Relaxed structures: GaP

The amount of Sn in strained GaP was varied, by putting it in place of one Ga atom in cells of 32, 16 and 8 atoms. In each cell the atoms and the lattice normal to the strained plane relaxed.

GaP (I-4m2), under +2.4% of biaxial strain in the (001) plane, relaxed in rSCAN (GPAW):
{"group": "I-4m2", "cell": {"a": 3.985, "c": 5.332}, "sites": [["Ga", "2a", 0, 0, 0], ["P", "2c", 0, 0.5, 0.25]]}

Sn substituting for Ga in GaP (I-4m2), under +2.4% of biaxial strain in the (001) plane, 6.25% Sn, relaxed in PBE (VASP):
{"group": "I-42m", "cell": {"a": 11.272, "c": 10.905}, "sites": [["Ga", "2b", 0, 0, 0.5], ["Ga", "4c", 0, 0.5, 0], ["Ga", "8i", 0.2469, 0.2469, 0.4988], ["Ga", "16j", 0.0012, 0.2527, 0.7475], ["P", "8i", 0.1239, 0.1239, 0.6253], ["P", "8i", 0.1332, 0.1332, 0.1327], ["P", "16j", 0.1243, 0.3751, 0.8759], ["Sn", "2a", 0, 0, 0]]}

Sn substituting for Ga in GaP (I-4m2), under +2.4% of biaxial strain in the (001) plane, 6.25% Sn, relaxed in LDA (GPAW):
{"group": "I-42m", "cell": {"a": 11.272, "c": 10.518}, "sites": [["Ga", "2b", 0, 0, 0.5], ["Ga", "4c", 0, 0.5, 0], ["Ga", "8i", 0.2469, 0.2469, 0.4986], ["Ga", "16j", 0.0016, 0.2524, 0.7479], ["P", "8i", 0.1239, 0.1239, 0.6255], ["P", "8i", 0.1321, 0.1321, 0.1316], ["P", "16j", 0.1247, 0.3753, 0.8758], ["Sn", "2a", 0, 0, 0]]}

Sn substituting for Ga in GaP (I-4m2), under +2.4% of biaxial strain in the (001) plane, 12.5% Sn, relaxed in PBE (VASP):
{"group": "I-4m2", "cell": {"a": 7.97, "c": 10.98}, "sites": [["Ga", "2b", 0, 0, 0.5], ["Ga", "4f", 0, 0.5, 0.5031], ["Ga", "8h", 0.2479, 0.2521, 0.75], ["P", "8i", 0, 0.2491, 0.625], ["P", "8i", 0, 0.2646, 0.1316], ["Sn", "2a", 0, 0, 0]]}

Sn substituting for Ga in GaP (I-4m2), under +2.4% of biaxial strain in the (001) plane, 12.5% Sn, relaxed in LDA (GPAW):
{"group": "I-4m2", "cell": {"a": 7.97, "c": 10.596}, "sites": [["Ga", "2b", 0, 0, 0.5], ["Ga", "4f", 0, 0.5, 0.5036], ["Ga", "8h", 0.2476, 0.2524, 0.75], ["P", "8i", 0, 0.2489, 0.625], ["P", "8i", 0, 0.2632, 0.131], ["Sn", "2a", 0, 0, 0]]}

Sn substituting for Ga in GaP (I-4m2), under +2.4% of biaxial strain in the (001) plane, 25% Sn, relaxed in PBE (VASP):
{"group": "I-42m", "cell": {"a": 5.636, "c": 11.37}, "sites": [["Ga", "2b", 0, 0, 0.5], ["Ga", "4d", 0, 0.5, 0.25], ["P", "8i", 0.2303, 0.2303, 0.3672], ["Sn", "2a", 0, 0, 0]]}

Sn substituting for Ga in GaP (I-4m2), under +2.4% of biaxial strain in the (001) plane, 25% Sn, relaxed in LDA (GPAW):
{"group": "I-42m", "cell": {"a": 5.636, "c": 10.94}, "sites": [["Ga", "2b", 0, 0, 0.5], ["Ga", "4d", 0, 0.5, 0.25], ["P", "8i", 0.2326, 0.2326, 0.368], ["Sn", "2a", 0, 0, 0]]}

Sn substituting for Ga in GaP (I-4m2), under +2.4% of biaxial strain in the (001) plane, 25% Sn, relaxed in rSCAN (GPAW):
{"group": "I-42m", "cell": {"a": 5.636, "c": 11.194}, "sites": [["Ga", "2b", 0, 0, 0.5], ["Ga", "4d", 0, 0.5, 0.25], ["P", "8i", 0.2316, 0.2316, 0.3677], ["Sn", "2a", 0, 0, 0]]}
